Relaxed structures: MoCo7

In MoCo7, every Co atom was replaced by Fe, Ir or Au. Each began in the structure of MoCo7, and the atoms and the lattice relaxed within its symmetry.

MoFe7 (P-6m2), spin-polarized, relaxed in r2SCAN (doubtful):
{"group": "P-6m2", "cell": {"a": 5.08, "c": 4.468}, "sites": [["Fe", "1d", "1/3", "2/3", 0.5], ["Fe", "3j", 0.5005, 0.001, 0], ["Fe", "3k", 0.341, 0.1705, 0.5], ["Mo", "1a", 0, 0, 0]]}

MoIr7 (P-6m2), relaxed in r2SCAN:
{"group": "P-6m2", "cell": {"a": 5.494, "c": 4.386}, "sites": [["Ir", "1d", "1/3", "2/3", 0.5], ["Ir", "3j", 0.0013, 0.5006, 0], ["Ir", "3k", 0.3367, 0.1684, 0.5], ["Mo", "1a", 0, 0, 0]]}

MoIr7 (P-6m2), relaxed in HSE12s:
{"group": "P-6m2", "cell": {"a": 5.45, "c": 4.343}, "sites": [["Ir", "1d", "1/3", "2/3", 0.5], ["Ir", "3j", 0.0031, 0.5015, 0], ["Ir", "3k", 0.3388, 0.1694, 0.5], ["Mo", "1a", 0, 0, 0]]}

MoAu7 (P-6m2), relaxed in r2SCAN:
{"group": "P-6m2", "cell": {"a": 5.817, "c": 4.723}, "sites": [["Au", "1d", "1/3", "2/3", 0.5], ["Au", "3j", 0.5034, 0.0067, 0], ["Au", "3k", 0.3217, 0.1608, 0.5], ["Mo", "1a", 0, 0, 0]]}

MoAu7 (P-6m2), relaxed in HSE12s:
{"group": "P-6m2", "cell": {"a": 5.803, "c": 4.729}, "sites": [["Au", "1d", "1/3", "2/3", 0.5], ["Au", "3j", 0.5032, 0.0063, 0], ["Au", "3k", 0.3223, 0.1612, 0.5], ["Mo", "1a", 0, 0, 0]]}

MoAu7 (P-6m2), relaxed in HSE06:
{"group": "P-6m2", "cell": {"a": 5.806, "c": 4.722}, "sites": [["Au", "1d", "1/3", "2/3", 0.5], ["Au", "3j", 0.5034, 0.0067, 0], ["Au", "3k", 0.3219, 0.1609, 0.5], ["Mo", "1a", 0, 0, 0]]}

MoIr7 (P-6m2), held on the lattice of MoCo7, relaxed in PBEsol:
{"group": "P-6m2", "cell": {"a": 4.995, "c": 3.979}, "sites": [["Ir", "1d", "1/3", "2/3", 0.5], ["Ir", "3j", 0.5, 0.0001, 0], ["Ir", "3k", 0.3337, 0.1669, 0.5], ["Mo", "1a", 0, 0, 0]]}

MoIr7 (P-6m2), held on the lattice of MoCo7, relaxed in r2SCAN:
{"group": "P-6m2", "cell": {"a": 5.019, "c": 4.084}, "sites": [["Ir", "1d", "1/3", "2/3", 0.5], ["Ir", "3j", 0.0002, 0.5001, 0], ["Ir", "3k", 0.3343, 0.1671, 0.5], ["Mo", "1a", 0, 0, 0]]}

MoIr7 (P-6m2), held on the lattice of MoCo7, relaxed in HSE12s (doubtful: a control may not isolate what it is meant to, or may not be quite as described):
{"group": "P-6m2", "cell": {"a": 5.416, "c": 4.308}, "sites": [["Ir", "1d", "1/3", "2/3", 0.5], ["Ir", "3j", 0.0024, 0.5012, 0], ["Ir", "3k", 0.3384, 0.1692, 0.5], ["Mo", "1a", 0, 0, 0]]}
